Relaxed structures: Mo2GeSi3

Films of Mo2GeSi3 with (010) faces were cut to different thicknesses. Each has the bulk's composition, and bare surfaces. Indices refer to the conventional cell of the ordered crystal (Amm2). On the tetragonal axes of the simpler crystal in which Si and Ge aren't told apart, (010) is of the type {110}. The in-plane lattice was held at the bulk's, and all atoms relaxed.

The (010) surface of Mo2GeSi3 (Amm2), 4.6 Å film, relaxed in PBEsol (GPAW):
12
Lattice="7.9179 0 0 0 4.5538 0 0 0 15.2783" pbc="T T F"
Ge 5.265 2.277 6.251
Mo 3.914 0 6.505
Si 2.601 2.277 6.492
Si 1.281 0 6.636
Si 6.7 0 6.55
Mo 0.034 2.277 6.726
Si 5.24 0 8.642
Mo 3.993 2.277 8.553
Si 2.741 0 8.728
Mo 7.873 0 8.773
Si 6.56 2.277 8.787
Ge 1.306 2.277 9.027

The (010) surface of Mo2GeSi3 (Amm2), 6.8 Å film, relaxed in PBEsol (GPAW):
18
Lattice="7.9179 0 0 0 4.5538 0 0 0 17.5565" pbc="T T F"
Ge 5.245 2.277 6.355
Si 1.312 0 6.544
Si 2.638 2.277 6.521
Mo 3.925 0 6.622
Si 6.641 0 6.554
Mo 0.013 2.277 6.596
Si 2.685 0 8.778
Si 5.254 0 8.778
Mo 7.905 0 8.778
Ge 1.317 2.277 8.778
Mo 3.986 2.277 8.778
Si 6.606 2.277 8.778
Mo 3.925 0 10.934
Si 1.312 0 11.012
Si 6.641 0 11.003
Mo 0.013 2.277 10.961
Si 2.638 2.277 11.035
Ge 5.245 2.277 11.201

The (010) surface of Mo2GeSi3 (Amm2), 9.1 Å film, relaxed in PBEsol (GPAW):
24
Lattice="7.9179 0 0 0 4.5538 0 0 0 19.8348" pbc="T T F"
Ge 5.225 2.277 6.337
Si 6.687 0 6.527
Si 2.635 2.277 6.514
Si 1.293 0 6.566
Mo 3.911 0 6.603
Mo 0.024 2.277 6.605
Si 5.265 0 8.736
Si 6.606 2.277 8.727
Si 2.674 0 8.776
Mo 7.896 0 8.821
Ge 1.318 2.277 8.799
Mo 3.974 2.277 8.765
Mo 3.937 0 11.014
Ge 5.277 2.277 11.036
Si 1.306 0 11.099
Si 6.633 0 11.059
Mo 0.015 2.277 11.07
Si 2.647 2.277 11.108
Mo 7.87 0 13.232
Mo 3.983 2.277 13.23
Si 2.728 0 13.307
Si 5.252 0 13.269
Si 6.594 2.277 13.321
Ge 1.267 2.277 13.498
